Computed properties of RhPt8Al2 (C2/m)

The starting structure is a calculated one from the Alexandria database (agm005967557).

r2SCAN: meta-GGA DFT (our DFT code), gave the structure
HSE06: hybrid DFT (our DFT code), at the r2SCAN geometry
PBEsol: plane-wave DFT (our DFT code), relaxed for itself
PET-OMat-S: machine-learned potential, relaxed for itself

Computing times, on virtual CPUs of a shared AMD EPYC server
Method | k-points | One run
r2SCAN (our DFT code) | 9×6×9 | 1.8 min on 2 CPUs
r2SCAN (VASP) | 9×6×9 | not given
PBEsol (our DFT code) | 9×6×9 | 2 min on 1 CPU
HLE17 (VASP) | 9×6×9 | not given
r2SCAN+SOC (our DFT code) | 9×6×9 | 2 min on 6 CPUs
HSE06 (our DFT code) | 9×6×9 | 74 s on 16 CPUs
HSE12s (our DFT code) | 9×6×9 | 2.4 min on 16 CPUs
PET-OMat-S | n/a | under 1 s on 1 CPU
One run is the wall time to compute the 11-atom cell from scratch, at fixed geometry with those k-points, plus any analysis of its bands, orbitals and charges, which differs between methods.

HSE06 tends to make a metal's bands too wide and its moments too large, so a GGA is often nearer to measurement. The density of states is a broadened average over interpolated bands, and can be 20% or more from the value at the Fermi level itself.

The crystal is monoclinic, C2/m (No. 12), with a = 13.963 Å, b = 3.925 Å, c = 6.236 Å, β = 107.5°. Its sites are Al 4i (0.2784, 0, 0.348); Rh 2a (0, 0, 0); Pt 4i (0.0996, 0, 0.460), 4i (0.8218, 0, 0.076), 4i (0.6499, 0, 0.214), 4i (0.4537, 0, 0.270).

Formation energy (eV/atom): r2SCAN gives −0.486, PBEsol gives −0.455, PET-OMat-S gives −0.462
Volume per atom (Å³): r2SCAN gives 14.81, PBEsol gives 14.61, PET-OMat-S gives 15.14
Bulk modulus (GPa): PBEsol gives 255, PET-OMat-S gives 218
Density of states within 0.4 eV of E_F (states/eV per atom): r2SCAN gives 0.78, HSE06 gives 0.56, PBEsol gives 0.84
Shear modulus (GPa): PBEsol gives 82, PET-OMat-S gives 67
Debye temperature from elasticity (K): PBEsol gives 294, PET-OMat-S gives 267
Highest phonon at Γ (cm⁻¹): PBEsol gives 312, PET-OMat-S gives 304

It has no band gap in r2SCAN, and the states at the Fermi level are mainly Pt d. It has none in HSE06 or HSE12s either.

At 0 K, PBEsol finds no imaginary vibration at the zone centre.